Relaxed structures: NbRhP

One point defect at a time was put into NbRhP: Nb vacancy; Nb-on-Rh antisite. The perfect cell has 24 atoms. Its lattice was held, and the atoms relaxed.

A neutral Nb vacancy in NbRhP (Pnma), 24-atom cell, relaxed in r2SCAN:
23
Lattice="-6.3488 3.7461 0 6.3488 3.7461 0 0 -3.7461 -7.1547" pbc="T T T"
Rh -2.282 0.937 -6.775
Rh 4.154 0.937 -6.661
P 1.734 0.937 -6.265
P -4.735 0.937 -6.249
Nb -0.202 -0.813 -5.925
Nb -0.202 2.686 -5.925
Nb -3.349 2.744 -4.804
Nb 3 2.875 -4.804
P 4.795 0.937 -4.46
P -1.569 0.937 -4.36
Rh 0.964 0.937 -3.995
Rh 0.848 4.683 -4.047
Rh -0.895 -0.945 -3.139
Rh -0.895 2.818 -3.139
P -4.759 2.761 -2.703
P 1.59 2.858 -2.703
Nb 3.352 0.937 -2.348
Nb 0.179 0.937 -1.227
Nb 0.162 4.683 -1.223
P -1.693 2.77 -0.928
P 4.656 2.849 -0.928
Rh -4.11 2.844 -0.442
Rh 2.238 2.776 -0.442

A neutral Nb vacancy in NbRhP (Pnma), 24-atom cell, relaxed in PBEsol:
23
Lattice="-6.2611 3.7471 0 6.2611 3.7471 0 0 -3.7471 -7.1247" pbc="T T T"
Rh -2.246 0.937 -6.738
Rh 4.088 0.937 -6.637
P -4.67 0.937 -6.228
P 1.7 0.937 -6.243
Nb -0.199 -0.826 -5.892
Nb -0.199 2.699 -5.892
Nb -3.304 2.747 -4.795
Nb 2.957 2.873 -4.795
P 4.726 0.937 -4.44
P -1.544 0.937 -4.337
Rh 0.947 0.937 -3.983
Rh 0.841 4.684 -4.019
Rh -0.884 -0.944 -3.125
Rh -0.884 2.818 -3.125
P -4.693 2.762 -2.69
P 1.568 2.858 -2.69
Nb 3.307 0.937 -2.331
Nb 0.182 0.937 -1.23
Nb 0.161 4.684 -1.226
P -1.669 2.77 -0.921
P 4.592 2.85 -0.921
Rh -4.049 2.842 -0.44
Rh 2.212 2.779 -0.44

A neutral Nb-on-Rh antisite in NbRhP (Pnma), 24-atom cell, relaxed in r2SCAN:
24
Lattice="-6.3488 3.7461 0 6.3488 3.7461 0 0 -3.7461 -7.1547" pbc="T T T"
Nb -2.291 0.937 -6.723
Rh 4.118 0.937 -6.666
P -4.806 0.937 -6.249
P 1.752 0.937 -6.233
Nb -0.205 -0.826 -5.988
Nb -0.205 2.699 -5.988
Nb -3.343 2.716 -4.777
Nb 3.006 2.903 -4.777
P 4.84 0.937 -4.481
P -1.493 0.937 -4.395
Rh 0.953 0.937 -3.996
Rh 0.885 4.683 -4.029
Rh -0.921 -0.942 -3.148
Rh -0.921 2.815 -3.148
P -4.845 2.81 -2.678
P 1.504 2.809 -2.678
Nb 3.382 0.937 -2.376
Nb -3.03 0.937 -2.325
Nb 0.165 0.937 -1.193
Nb 0.258 4.683 -1.23
P -1.646 2.778 -0.948
P 4.703 2.842 -0.948
Rh -4.105 2.824 -0.441
Rh 2.244 2.795 -0.441

A neutral Nb-on-Rh antisite in NbRhP (Pnma), 24-atom cell, relaxed in PBEsol:
24
Lattice="-6.2611 3.7471 0 6.2611 3.7471 0 0 -3.7471 -7.1247" pbc="T T T"
Nb -2.248 0.937 -6.701
Rh 4.048 0.937 -6.646
P -4.731 0.937 -6.223
P 1.704 0.937 -6.223
Nb -0.2 -0.847 -5.943
Nb -0.2 2.721 -5.943
Nb -3.302 2.726 -4.766
Nb 2.96 2.895 -4.766
P 4.768 0.937 -4.462
P -1.482 0.937 -4.374
Rh 0.936 0.937 -3.987
Rh 0.872 4.684 -4.006
Rh -0.904 -0.94 -3.134
Rh -0.904 2.813 -3.134
P -4.77 2.812 -2.671
P 1.491 2.809 -2.671
Nb 3.333 0.937 -2.362
Nb -2.985 0.937 -2.301
Nb 0.167 0.937 -1.201
Nb 0.246 4.684 -1.24
P -1.616 2.779 -0.932
P 4.645 2.842 -0.932
Rh -4.044 2.823 -0.439
Rh 2.217 2.798 -0.439
